Relaxed structures: Gd2S3

In Gd2S3, one S atom in 24 (site 3 of 3) was replaced by As or Se. All runs used one cell of 40 atoms, in which the atoms and the lattice relaxed.

As substituting for S (site 3 of 3) in Gd2S3 (Pnma), 1 in 24, spin-polarized, relaxed in PBEsol:
40
Lattice="0 -7.82 0 7.2437 -3.91 -0.0071 -0.0148 3.91 15.0893" pbc="T T T"
Gd 1.909 -6.843 0.639
Gd 2.051 -2.933 0.611
S 6.328 -10.753 1.014
As 6.207 -6.843 1.092
S 3.602 -8.758 1.638
S 3.602 -4.927 1.638
Gd 6.221 -8.834 3.142
Gd 6.221 -4.851 3.142
S 1.072 -2.933 3.227
S 1.086 -6.843 3.306
S 4.683 -6.843 4.267
S 4.657 -2.933 4.257
Gd 2.589 -4.889 4.459
Gd 2.589 -0.976 4.459
S 7.183 -8.797 5.903
S 7.183 -4.888 5.903
S 2.694 -6.843 6.533
S 2.688 -2.933 6.525
Gd 5.532 -6.843 6.899
Gd 5.531 -2.933 6.902
Gd 1.684 -4.888 8.192
Gd 1.684 -0.977 8.192
S 4.517 -4.884 8.558
S 4.517 -0.981 8.558
S 0.044 -2.933 9.191
S 0.04 0.978 9.188
Gd 4.637 -6.843 10.614
Gd 4.629 -2.933 10.636
S 2.539 -4.891 10.844
S 2.539 -0.974 10.844
S 6.174 -4.893 11.758
S 6.174 -0.972 11.758
Gd 1.026 -2.933 11.999
Gd 1.006 0.978 11.993
S 3.651 -2.933 13.417
S 3.651 0.978 13.396
S 0.901 -0.952 14.086
S 0.901 2.907 14.086
Gd 5.317 -4.919 14.389
Gd 5.317 -0.946 14.389

Se substituting for S (site 3 of 3) in Gd2S3 (Pnma), 1 in 24, spin-polarized, relaxed in PBEsol:
40
Lattice="0 -7.8111 0 7.2607 -3.9055 0.0008 0.0016 3.9055 15.0817" pbc="T T T"
Gd 1.92 -6.835 0.637
Gd 1.986 -2.929 0.646
S 6.344 -10.74 1.028
Se 6.359 -6.835 1.026
S 3.578 -8.777 1.643
S 3.578 -4.893 1.643
Gd 6.25 -8.811 3.138
Gd 6.25 -4.858 3.138
S 1.089 -6.835 3.306
S 1.098 -2.929 3.315
S 4.715 -6.835 4.25
S 4.701 -2.929 4.256
Gd 2.613 -4.883 4.456
Gd 2.613 -0.976 4.456
S 7.206 -8.791 5.907
S 7.206 -4.878 5.907
S 2.719 -6.835 6.527
S 2.719 -2.929 6.53
Gd 5.559 -6.835 6.899
Gd 5.557 -2.929 6.91
Gd 1.699 -4.882 8.187
Gd 1.699 -0.976 8.187
S 4.538 -4.883 8.559
S 4.538 -0.975 8.559
S 0.054 -2.929 9.18
S 0.052 0.976 9.185
Gd 4.65 -6.835 10.619
Gd 4.646 -2.929 10.635
S 2.549 -4.885 10.837
S 2.549 -0.973 10.837
S 6.181 -4.887 11.765
S 6.181 -0.972 11.765
Gd 1.025 -2.929 11.985
Gd 1.014 0.976 11.987
S 3.688 -2.929 13.427
S 3.668 0.976 13.412
S 0.911 -0.979 14.051
S 0.911 2.932 14.051
Gd 5.319 -4.912 14.401
Gd 5.319 -0.947 14.401
